Relaxed structures from a DFT study of C on Sn's site in SnO2 (P42/mnm); neutral, C relaxed off the site, like an interstitial beside a vacancy

They can include metastable forms, forms that only their symmetry keeps from distorting, and reference structures, such as a clean host or a free molecule. Many lattices were held, and may come from another functional.

A supercell with the defect (1 C, 48 O and 23 Sn atoms), relaxed in r2SCAN:
72
Lattice="9.5296 0 0 0 9.5296 0 0 0 9.6208" pbc="T T T"
O 6.186 1.49 0
O 3.231 3.252 0
O 7.967 3.455 0
Sn 4.677 4.813 0
Sn 9.517 4.843 0
O 1.501 6.184 0
O 6.165 6.179 0
O 3.347 8.032 0
O 8.014 8.06 0
Sn 4.747 9.513 0
O 8.824 1.139 1.139
O 3.789 0.936 1.595
Sn 7.086 2.457 1.575
O 0.888 3.807 1.58
O 5.601 3.826 1.596
O 3.785 5.675 1.631
O 8.605 5.69 1.635
Sn 2.347 7.187 1.608
Sn 7.164 7.188 1.555
O 5.666 8.634 1.607
Sn 2.379 2.414 1.655
O 0.988 8.611 1.659
O 6.3 1.407 3.161
O 1.425 1.487 3.21
O 3.31 3.326 3.231
O 8.099 3.252 3.176
Sn 0.001 4.766 3.207
Sn 4.792 4.788 3.211
O 1.49 6.166 3.228
O 6.247 6.25 3.192
O 3.363 8.032 3.233
O 8.048 8.15 3.189
Sn 0.122 9.418 3.188
Sn 4.758 9.522 3.203
O 8.691 0.877 4.81
O 3.861 0.958 4.81
Sn 7.203 2.32 4.81
Sn 2.375 2.396 4.81
O 0.885 3.813 4.81
O 5.737 3.807 4.811
O 3.89 5.672 4.81
O 8.587 5.692 4.81
Sn 2.426 7.097 4.811
Sn 7.157 7.186 4.811
O 0.993 8.551 4.811
O 5.714 8.647 4.81
O 1.426 1.487 6.411
O 3.31 3.327 6.389
O 8.1 3.252 6.445
Sn 0.001 4.766 6.414
Sn 4.792 4.789 6.41
O 1.49 6.166 6.393
O 6.247 6.25 6.429
O 3.362 8.033 6.388
O 8.047 8.151 6.432
Sn 0.122 9.419 6.433
Sn 4.758 9.522 6.418
O 6.301 1.406 6.46
O 3.79 0.937 8.025
Sn 2.38 2.414 7.965
Sn 7.086 2.457 8.046
O 0.889 3.807 8.041
O 5.6 3.825 8.025
O 3.785 5.675 7.99
O 8.605 5.69 7.986
Sn 2.346 7.188 8.014
O 0.985 8.61 7.963
O 5.666 8.633 8.014
Sn 7.163 7.188 8.066
O 8.824 1.137 8.478
C 9.433 1.204 9.619
O 1.193 1.449 9.619

A supercell with the defect (1 C, 128 O and 63 Sn atoms), relaxed in r2SCAN:
192
Lattice="-9.5296 -9.5296 0 9.5296 -9.5296 0 0 -9.5296 12.8278" pbc="T T T"
C -0.1 -17.839 0
O 1.191 -17.591 0
O -1.559 -15.587 0
Sn -4.839 -14.214 0
Sn -0.012 -14.227 0
O -3.32 -12.813 0
O 1.459 -12.821 0
O -6.184 -11.019 0
O -1.457 -10.987 0
O 3.299 -10.983 0
O 8.005 -10.985 0
Sn -4.788 -9.537 0
Sn 0.003 -9.529 0
Sn 4.769 -9.536 0
O -3.329 -8.077 0
O 1.469 -8.087 0
O 6.2 -8.027 0
O -6.292 -6.297 0
O -1.472 -6.225 0
O 3.296 -6.202 0
Sn -4.785 -4.795 0
Sn -0.001 -4.752 0
O -3.35 -3.375 0
O 1.49 -3.349 0
O -0.706 -17.903 1.141
Sn 7.178 -11.891 1.546
Sn -2.451 -16.58 1.571
O -3.895 -15.17 1.596
O 0.907 -15.225 1.581
O 3.797 -13.413 1.601
O -5.718 -13.329 1.627
O -0.921 -13.339 1.621
Sn -7.199 -11.867 1.605
Sn -2.396 -11.89 1.61
Sn 2.39 -11.906 1.606
O 0.923 -10.461 1.605
O 5.654 -10.465 1.601
O -3.839 -10.425 1.61
O -5.748 -8.612 1.6
O -0.927 -8.611 1.606
O 3.851 -8.582 1.6
Sn -2.387 -7.155 1.604
Sn 2.381 -7.141 1.6
O -3.89 -5.74 1.609
O 0.911 -5.715 1.601
O -0.922 -3.862 1.618
Sn 2.382 -16.655 1.663
O -8.545 -10.432 1.655
O -3.225 -17.642 3.141
Sn 0.118 -19.166 3.187
O 1.42 -17.562 3.218
O -1.43 -15.778 3.158
O 3.307 -15.737 3.237
Sn -4.788 -14.264 3.213
Sn 0.005 -14.286 3.207
Sn 4.784 -14.278 3.205
O -8.051 -12.871 3.238
O -3.31 -12.825 3.213
O 1.463 -12.842 3.206
O 6.24 -12.823 3.176
O -6.182 -11.013 3.242
O -1.461 -10.98 3.216
O 3.308 -10.988 3.208
O 8.051 -10.922 3.178
Sn -4.776 -9.534 3.218
Sn 0.005 -9.533 3.21
Sn 4.772 -9.533 3.191
O -3.317 -8.08 3.214
O 1.466 -8.081 3.206
O -1.464 -6.233 3.212
O 3.302 -6.21 3.207
Sn 0.006 -4.775 3.205
O -0.877 -18.155 4.742
O 3.836 -18.126 4.822
Sn -2.349 -16.701 4.783
Sn 2.381 -16.667 4.835
O -3.817 -15.237 4.784
O 0.916 -15.219 4.81
O 5.704 -15.227 4.806
O -5.667 -13.379 4.84
O -0.935 -13.377 4.807
O 3.859 -13.371 4.812
O 8.603 -13.364 4.805
Sn -7.124 -11.934 4.822
Sn -2.382 -11.905 4.823
Sn 2.39 -11.919 4.809
Sn 7.154 -11.899 4.782
O 0.927 -10.462 4.813
O -3.828 -10.441 4.827
O 5.696 -10.446 4.797
O -0.92 -8.609 4.82
O 3.867 -8.586 4.791
Sn -2.377 -7.159 4.817
Sn 2.386 -7.145 4.8
O 0.912 -5.707 4.818
O 0.961 -20.007 4.852
O -1.454 -20.513 6.398
Sn 0.005 -19.061 6.406
Sn 4.769 -19.058 6.426
O -3.286 -17.612 6.389
O 1.464 -17.605 6.424
O -6.21 -15.75 6.402
O -1.448 -15.767 6.396
O 3.319 -15.751 6.426
Sn -4.73 -14.312 6.415
Sn -0.006 -14.29 6.417
Sn 4.799 -14.312 6.412
Sn 9.523 -14.29 6.41
O -8.061 -12.854 6.425
O 1.469 -12.854 6.403
O -3.292 -12.837 6.429
O 6.237 -12.837 6.398
O -6.207 -10.992 6.428
O -1.454 -10.983 6.429
O 3.323 -10.992 6.399
Sn 0.005 -9.531 6.422
Sn 4.769 -9.528 6.402
O -3.286 -8.083 6.438
O 1.464 -8.075 6.404
O -1.448 -6.237 6.431
O -0.935 -22.906 8.021
Sn -2.382 -21.434 8.005
Sn 2.39 -21.448 8.018
O -3.828 -19.97 8.001
O 0.927 -19.992 8.015
O -5.693 -18.125 8.005
O -0.92 -18.139 8.008
O 3.867 -18.115 8.036
Sn -7.149 -16.666 7.992
Sn -2.377 -16.689 8.01
Sn 2.386 -16.675 8.027
Sn 7.18 -16.701 8.044
O -8.613 -15.219 8.017
O -3.825 -15.227 8.021
O 0.912 -15.236 8.009
O 5.712 -15.237 8.043
O -5.67 -13.372 8.016
O -0.926 -13.364 8.023
O 3.862 -13.379 7.988
Sn -2.375 -11.899 8.045
Sn 2.406 -11.934 8.005
O 0.961 -10.477 7.976
O -3.833 -10.446 8.031
O -0.877 -8.625 8.085
Sn 0.005 -23.815 9.62
O -3.31 -22.355 9.614
O 1.463 -22.372 9.622
O -1.461 -20.509 9.612
O 3.308 -20.518 9.62
Sn -4.776 -19.063 9.609
Sn 0.005 -19.062 9.617
Sn 4.771 -19.062 9.636
O -8.11 -17.562 9.609
O -3.317 -17.609 9.614
O 1.466 -17.611 9.622
O -1.464 -15.762 9.615
O -6.223 -15.737 9.591
O 3.302 -15.74 9.621
Sn -4.746 -14.278 9.622
Sn 0.006 -14.305 9.622
Sn 4.741 -14.264 9.614
O 1.479 -12.871 9.59
O 3.349 -11.014 9.586
O -1.478 -10.922 9.649
Sn 0.118 -9.635 9.641
O 6.304 -17.642 9.686
O 8.099 -15.778 9.669
O -3.289 -12.822 9.652
O 0.907 -24.754 11.247
O -0.921 -22.868 11.207
O 3.797 -22.943 11.226
Sn -2.396 -21.42 11.218
Sn 2.389 -21.436 11.222
O -3.839 -19.954 11.218
O 0.923 -19.99 11.222
O 5.654 -19.995 11.226
O -5.748 -18.142 11.228
O -0.927 -18.14 11.222
O 3.851 -18.111 11.227
Sn -7.148 -16.655 11.165
Sn -2.387 -16.685 11.223
Sn 2.381 -16.67 11.228
O -3.89 -15.27 11.219
O 0.911 -15.244 11.226
O 5.635 -15.17 11.231
O -0.922 -13.392 11.209
O 3.811 -13.329 11.201
Sn 2.331 -11.867 11.223
O 0.986 -10.431 11.172
Sn 7.079 -16.58 11.256
Sn -2.352 -11.891 11.282
O 8.824 -17.903 11.686

A supercell with the defect (1 C, 48 O and 23 Sn atoms), relaxed in HSE06:
72
Lattice="9.5124 0 0 0 9.5124 0 0 0 9.5805" pbc="T T T"
O 6.178 1.494 0
O 3.225 3.246 0
O 7.955 3.452 0
Sn 4.67 4.81 0
Sn 9.503 4.839 0
O 1.499 6.18 0
O 6.152 6.171 0
O 3.342 8.023 0
O 7.992 8.034 0
Sn 4.74 9.501 0
O 8.81 1.148 1.133
Sn 7.15 7.176 1.549
O 3.784 0.939 1.588
Sn 2.377 2.414 1.65
Sn 7.074 2.461 1.568
O 0.891 3.807 1.575
O 5.592 3.825 1.589
O 3.781 5.665 1.623
O 8.592 5.681 1.628
Sn 2.345 7.178 1.601
O 5.657 8.625 1.6
O 0.993 8.593 1.667
O 6.29 1.413 3.148
O 1.426 1.487 3.197
O 3.305 3.321 3.218
O 8.084 3.251 3.164
Sn 0.004 4.762 3.193
Sn 4.786 4.782 3.197
O 1.492 6.158 3.215
O 6.238 6.242 3.179
O 3.361 8.019 3.219
O 8.037 8.137 3.177
Sn 0.127 9.4 3.18
Sn 4.752 9.508 3.19
O 8.68 0.875 4.79
O 3.855 0.956 4.79
Sn 7.193 2.32 4.79
Sn 2.372 2.394 4.79
O 0.886 3.81 4.79
O 5.728 3.806 4.79
O 3.887 5.662 4.79
O 8.576 5.685 4.79
Sn 2.427 7.085 4.79
Sn 7.147 7.176 4.79
O 0.997 8.536 4.79
O 5.705 8.635 4.79
O 6.29 1.412 6.432
O 1.426 1.487 6.384
O 3.305 3.321 6.361
O 8.084 3.25 6.417
Sn 0.005 4.762 6.387
Sn 4.786 4.782 6.383
O 1.492 6.158 6.365
O 6.238 6.243 6.401
O 3.361 8.02 6.361
O 8.036 8.137 6.403
Sn 0.127 9.4 6.401
Sn 4.752 9.508 6.39
Sn 2.377 2.414 7.93
O 0.991 8.593 7.913
O 3.785 0.939 7.991
Sn 7.073 2.461 8.012
O 0.892 3.807 8.005
O 5.592 3.825 7.991
O 3.781 5.666 7.957
O 8.592 5.681 7.952
Sn 2.345 7.178 7.979
Sn 7.15 7.176 8.031
O 5.657 8.624 7.98
O 8.81 1.145 8.445
C 9.416 1.215 9.579
O 1.186 1.459 9.58

A supercell with the defect (1 C, 48 O and 23 Sn atoms), relaxed in PBEsol:
72
Lattice="9.5435 0 0 0 9.5435 0 0 0 9.6478" pbc="T T T"
O 6.198 1.496 0
O 3.237 3.258 0
O 7.973 3.471 0
Sn 4.68 4.828 0
Sn 9.535 4.854 0
O 1.515 6.193 0
O 6.176 6.192 0
O 3.353 8.043 0
O 8.032 8.074 0
Sn 4.754 9.532 0
O 8.845 1.15 1.142
O 3.796 0.939 1.599
Sn 7.1 2.464 1.578
O 0.888 3.816 1.585
O 5.604 3.832 1.598
O 3.79 5.685 1.639
O 8.623 5.702 1.638
Sn 2.347 7.206 1.614
Sn 7.174 7.2 1.557
O 0.979 8.633 1.643
O 5.675 8.653 1.61
Sn 2.385 2.423 1.66
O 6.318 1.409 3.17
O 1.431 1.493 3.219
O 3.315 3.334 3.241
O 8.112 3.258 3.186
Sn 0.003 4.776 3.216
Sn 4.805 4.797 3.219
O 1.495 6.181 3.237
O 6.263 6.264 3.199
O 3.367 8.047 3.241
O 8.058 8.166 3.195
Sn 0.131 9.429 3.197
Sn 4.767 9.54 3.211
O 8.714 0.875 4.823
O 3.873 0.963 4.823
Sn 7.218 2.323 4.824
Sn 2.38 2.403 4.823
O 0.885 3.821 4.824
O 5.747 3.816 4.824
O 3.904 5.682 4.824
O 8.603 5.702 4.824
Sn 2.435 7.107 4.824
Sn 7.171 7.201 4.824
O 0.999 8.564 4.825
O 5.721 8.663 4.823
O 1.432 1.493 6.429
O 3.314 3.334 6.405
Sn 0.003 4.776 6.432
Sn 4.805 4.797 6.429
O 1.496 6.18 6.411
O 6.263 6.264 6.448
O 3.364 8.049 6.407
Sn 4.767 9.54 6.435
O 6.318 1.408 6.477
O 8.113 3.257 6.462
O 8.056 8.167 6.452
Sn 0.13 9.43 6.451
O 3.798 0.939 8.047
Sn 2.386 2.423 7.987
O 5.602 3.831 8.05
O 3.79 5.685 8.009
O 8.623 5.702 8.009
Sn 2.346 7.206 8.035
O 0.973 8.63 8.006
O 5.673 8.651 8.037
Sn 7.099 2.465 8.069
O 0.889 3.816 8.063
Sn 7.174 7.201 8.09
O 8.844 1.147 8.501
C 9.452 1.219 9.645
O 1.203 1.456 9.646
